Relaxed structures: WNb3S7Se

Biaxial strain was applied to WNb3S7Se in the (0001) plane. Positive strain is tensile. The atoms and the rest of the lattice relaxed, so that the only stress is the imposed one.

WNb3S7Se (P3m1), -0.5% biaxial strain in the (0001) plane, relaxed in PBE+D3(BJ) (VASP):
{"group": "P3m1", "cell": {"a": 3.259, "c": 24.17}, "sites": [["Nb", "1a", 0, 0, 0.3719], ["Nb", "1a", 0, 0, 0.8761], ["Nb", "1b", "1/3", "2/3", 0.6312], ["S", "1a", 0, 0, 0.0604], ["S", "1a", 0, 0, 0.1875], ["S", "1a", 0, 0, 0.6952], ["S", "1b", "1/3", "2/3", 0.3065], ["S", "1b", "1/3", "2/3", 0.4371], ["S", "1b", "1/3", "2/3", 0.8109], ["S", "1b", "1/3", "2/3", 0.9415], ["Se", "1a", 0, 0, 0.5578], ["W", "1b", "1/3", "2/3", 0.1239]]}

WNb3S7Se (P3m1), +0.5% biaxial strain in the (0001) plane, relaxed in PBE+D3(BJ) (VASP):
{"group": "P3m1", "cell": {"a": 3.292, "c": 24.094}, "sites": [["Nb", "1a", 0, 0, 0.3719], ["Nb", "1a", 0, 0, 0.876], ["Nb", "1b", "1/3", "2/3", 0.6313], ["S", "1a", 0, 0, 0.0607], ["S", "1a", 0, 0, 0.1873], ["S", "1a", 0, 0, 0.6949], ["S", "1b", "1/3", "2/3", 0.3068], ["S", "1b", "1/3", "2/3", 0.4369], ["S", "1b", "1/3", "2/3", 0.811], ["S", "1b", "1/3", "2/3", 0.9411], ["Se", "1a", 0, 0, 0.5581], ["W", "1b", "1/3", "2/3", 0.124]]}

WNb3S7Se (P3m1), +1% biaxial strain in the (0001) plane, relaxed in PBE+D3(BJ) (VASP):
{"group": "P3m1", "cell": {"a": 3.308, "c": 24.055}, "sites": [["Nb", "1a", 0, 0, 0.372], ["Nb", "1a", 0, 0, 0.8759], ["Nb", "1b", "1/3", "2/3", 0.6313], ["S", "1a", 0, 0, 0.0608], ["S", "1a", 0, 0, 0.1872], ["S", "1a", 0, 0, 0.6948], ["S", "1b", "1/3", "2/3", 0.3069], ["S", "1b", "1/3", "2/3", 0.4368], ["S", "1b", "1/3", "2/3", 0.8111], ["S", "1b", "1/3", "2/3", 0.9409], ["Se", "1a", 0, 0, 0.5583], ["W", "1b", "1/3", "2/3", 0.1241]]}

WNb3S7Se (P3m1), +1% biaxial strain in the (0001) plane, other dimensions held, relaxed in PBE+D3(BJ) (VASP):
{"group": "P3m1", "cell": {"a": 3.308, "c": 24.135}, "sites": [["Nb", "1a", 0, 0, 0.372], ["Nb", "1a", 0, 0, 0.8759], ["Nb", "1b", "1/3", "2/3", 0.6313], ["S", "1a", 0, 0, 0.061], ["S", "1a", 0, 0, 0.187], ["S", "1a", 0, 0, 0.6946], ["S", "1b", "1/3", "2/3", 0.3071], ["S", "1b", "1/3", "2/3", 0.4366], ["S", "1b", "1/3", "2/3", 0.8113], ["S", "1b", "1/3", "2/3", 0.9407], ["Se", "1a", 0, 0, 0.5585], ["W", "1b", "1/3", "2/3", 0.124]]}
